Relaxed structures: Sc3In2N5

Hydrostatic pressure was applied to Sc3In2N5. The atoms and the lattice relaxed at each pressure.

Sc3In2N5 (R-3m), at 2 GPa, relaxed in PBEsol (VASP):
{"group": "R-3m", "cell": {"a": 3.224, "c": 38.772}, "sites": [["In", "6c", 0, 0, 0.4002], ["N", "3b", 0, 0, 0.5], ["N", "6c", 0, 0, 0.102], ["N", "6c", 0, 0, 0.3016], ["Sc", "3a", 0, 0, 0], ["Sc", "6c", 0, 0, 0.1997]]}

Sc3In2N5 (R-3m), at 4 GPa, relaxed in PBEsol (VASP):
{"group": "R-3m", "cell": {"a": 3.214, "c": 38.64}, "sites": [["In", "6c", 0, 0, 0.4002], ["N", "3b", 0, 0, 0.5], ["N", "6c", 0, 0, 0.102], ["N", "6c", 0, 0, 0.3016], ["Sc", "3a", 0, 0, 0], ["Sc", "6c", 0, 0, 0.1997]]}

Sc3In2N5 (R-3m), at 8 GPa, relaxed in PBEsol (VASP):
{"group": "R-3m", "cell": {"a": 3.196, "c": 38.395}, "sites": [["In", "6c", 0, 0, 0.4002], ["N", "3b", 0, 0, 0.5], ["N", "6c", 0, 0, 0.102], ["N", "6c", 0, 0, 0.3016], ["Sc", "3a", 0, 0, 0], ["Sc", "6c", 0, 0, 0.1997]]}
